Relaxed structures: MgTaNbO6

Biaxial strain was applied to MgTaNbO6 in the (001) plane. Positive strain is tensile. The atoms and the rest of the lattice relaxed, so that the only stress is the imposed one.

MgTaNbO6 (P-421m), -1.2% biaxial strain in the (001) plane, relaxed in PBEsol (VASP):
{"group": "P-42_1m", "cell": {"a": 4.669, "c": 9.238}, "sites": [["Mg", "2c", 0, 0.5, 0.2499], ["Nb", "2c", 0, 0.5, 0.9172], ["O", "4e", 0.1911, 0.6911, 0.7503], ["O", "4e", 0.2013, 0.7013, 0.4248], ["O", "4e", 0.2017, 0.7017, 0.0743], ["Ta", "2c", 0, 0.5, 0.5837]]}

MgTaNbO6 (P-421m), -2.4% biaxial strain in the (001) plane, relaxed in PBEsol (VASP):
{"group": "P-42_1m", "cell": {"a": 4.613, "c": 9.319}, "sites": [["Mg", "2c", 0, 0.5, 0.2498], ["Nb", "2c", 0, 0.5, 0.9159], ["O", "4e", 0.1921, 0.6922, 0.7502], ["O", "4e", 0.2001, 0.7001, 0.4246], ["O", "4e", 0.2008, 0.7008, 0.0746], ["Ta", "2c", 0, 0.5, 0.5846]]}

MgTaNbO6 (P-421m), -3.6% biaxial strain in the (001) plane, relaxed in PBEsol (VASP):
{"group": "P-42_1m", "cell": {"a": 4.556, "c": 9.41}, "sites": [["Mg", "2c", 0, 0.5, 0.2497], ["Nb", "2c", 0, 0.5, 0.9146], ["O", "4e", 0.193, 0.693, 0.7501], ["O", "4e", 0.1987, 0.6987, 0.4245], ["O", "4e", 0.1998, 0.6998, 0.0747], ["Ta", "2c", 0, 0.5, 0.5855]]}

MgTaNbO6 (P-421m), -3.6% biaxial strain in the (001) plane, other dimensions held, relaxed in PBEsol (VASP):
{"group": "P-42_1m", "cell": {"a": 4.556, "c": 9.165}, "sites": [["Mg", "2c", 0, 0.5, 0.2497], ["Nb", "2c", 0, 0.5, 0.9162], ["O", "4e", 0.1945, 0.6945, 0.7504], ["O", "4e", 0.1991, 0.6991, 0.4221], ["O", "4e", 0.1999, 0.6999, 0.0771], ["Ta", "2c", 0, 0.5, 0.5846]]}
